Relaxed structures: MoCoAl10

A uniaxial stress strained MoCoAl10 along [1-100]. Positive strain is tensile. The atoms and the rest of the lattice relaxed, so that the only stress is the imposed one.

MoCoAl10 (R-3), -0.5% uniaxial strain along [1-100], relaxed in LDA (VASP):
{"group": "P-1", "cell": {"a": 4.835, "b": 4.835, "c": 9.001, "alpha": 74.56, "beta": 74.66, "gamma": 60.35}, "sites": [["Al", "2i", 0.0982, 0.3941, 0.7544], ["Al", "2i", 0.1675, 0.1674, 0.4978], ["Al", "2i", 0.2477, 0.901, 0.2454], ["Al", "2i", 0.3296, 0.3302, 0.0087], ["Al", "2i", 0.3935, 0.7541, 0.7545], ["Co", "1a", 0, 0, 0], ["Mo", "1h", 0.5, 0.5, 0.5]]}

MoCoAl10 (R-3), -1% uniaxial strain along [1-100], relaxed in LDA (VASP):
{"group": "P-1", "cell": {"a": 4.817, "b": 4.823, "c": 8.995, "alpha": 75.02, "beta": 74.7, "gamma": 60.73}, "sites": [["Al", "2i", 0.099, 0.7514, 0.7547], ["Al", "2i", 0.1673, 0.1675, 0.4978], ["Al", "2i", 0.245, 0.6065, 0.2456], ["Al", "2i", 0.3302, 0.3287, 0.0086], ["Al", "2i", 0.3944, 0.0979, 0.7543], ["Co", "1a", 0, 0, 0], ["Mo", "1h", 0.5, 0.5, 0.5]]}

MoCoAl10 (R-3), -1.5% uniaxial strain along [1-100], relaxed in LDA (VASP):
{"group": "P-1", "cell": {"a": 4.798, "b": 4.81, "c": 8.995, "alpha": 75.3, "beta": 74.79, "gamma": 61.09}, "sites": [["Al", "2i", 0.0989, 0.7506, 0.7547], ["Al", "2i", 0.1672, 0.1675, 0.498], ["Al", "2i", 0.2441, 0.6064, 0.2456], ["Al", "2i", 0.3302, 0.3279, 0.0083], ["Al", "2i", 0.395, 0.0974, 0.7541], ["Co", "1a", 0, 0, 0], ["Mo", "1h", 0.5, 0.5, 0.5]]}

MoCoAl10 (R-3), -1.5% uniaxial strain along [1-100], other dimensions held, relaxed in LDA (VASP):
{"group": "P-1", "cell": {"a": 4.796, "b": 4.796, "c": 8.99, "alpha": 74.65, "beta": 74.65, "gamma": 60.75}, "sites": [["Al", "2i", 0.0961, 0.3957, 0.7543], ["Al", "2i", 0.1676, 0.1674, 0.4981], ["Al", "2i", 0.249, 0.9015, 0.2456], ["Al", "2i", 0.3289, 0.33, 0.0081], ["Al", "2i", 0.3938, 0.7553, 0.7547], ["Co", "1a", 0, 0, 0], ["Mo", "1h", 0.5, 0.5, 0.5]]}
